Relaxed structures: TaN

One point defect at a time was put into strained TaN: N vacancy; C interstitial. The perfect cell has 36 atoms. Its lattice was held, and the atoms relaxed.

TaN (P-6m2), under -1% of biaxial strain in the (0001) plane, relaxed in PBEsol (VASP):
{"group": "P-6m2", "cell": {"a": 2.894, "c": 2.886}, "sites": [["N", "1c", "1/3", "2/3", 0], ["Ta", "1b", 0, 0, 0.5]]}

A neutral N vacancy in TaN (P-6m2), under -1% of biaxial strain in the (0001) plane, 36-atom cell, relaxed in PBEsol (VASP):
{"group": "R3m", "cell": {"a": 8.682, "c": 17.314}, "sites": [["N", "3a", 0, 0, 0.2784], ["N", "3a", 0, 0, 0.4447], ["N", "3a", 0, 0, 0.6111], ["N", "3a", 0, 0, 0.7777], ["N", "3a", 0, 0, 0.9437], ["N", "18c", 0.0003, 0.3336, 0.2778], ["N", "18c", 0.0008, 0.3341, 0.7778], ["Ta", "9b", 0.2218, 0.4436, 0.1945], ["Ta", "9b", 0.2219, 0.4439, 0.0279], ["Ta", "9b", 0.2221, 0.4442, 0.3613], ["Ta", "9b", 0.2221, 0.4442, 0.5276], ["Ta", "9b", 0.2221, 0.1111, 0.1948], ["Ta", "9b", 0.2222, 0.4443, 0.6939]]}

A neutral C interstitial in TaN (P-6m2), under -1% of biaxial strain in the (0001) plane, 36-atom cell, relaxed in PBEsol (VASP):
37
Lattice="0 5.0123 -5.7712 -4.3408 2.5062 5.7712 4.3408 2.5062 5.7712" pbc="T T T"
Ta 0.133 5.087 -4.229
Ta 0.017 5.028 -1.396
N 0.081 1.723 0.035
N 1.459 4.144 0.04
N -1.413 4.188 0.037
N 2.232 6.435 0.042
N -2.774 6.728 0.041
N -0.059 6.711 0.042
C 3.511 6.672 0.039
Ta -1.399 2.52 1.47
Ta 1.5 2.543 1.48
Ta -2.845 5.046 1.477
Ta 0.021 5.03 1.482
Ta 2.919 5.027 1.493
Ta -1.402 7.56 1.489
Ta 1.424 7.554 1.522
N 0.032 1.724 2.937
N -1.406 4.208 2.903
N 1.485 4.218 2.919
N -2.835 6.701 2.94
N 0.039 6.713 2.932
N 2.928 6.71 2.936
Ta 1.427 2.547 4.336
Ta -1.402 2.545 4.362
Ta -2.841 5.048 4.364
Ta 0.042 5.048 4.364
Ta 2.939 5.033 4.371
Ta -1.42 7.532 4.365
Ta 1.497 7.548 4.372
N -1.396 4.213 5.809
N 1.474 4.19 5.806
N 0.038 6.686 5.809
Ta 0.043 5.048 7.245
N -1.4 4.218 8.707
N 1.511 4.206 8.685
N 0.049 6.741 8.674
Ta 0.134 5.092 10.08
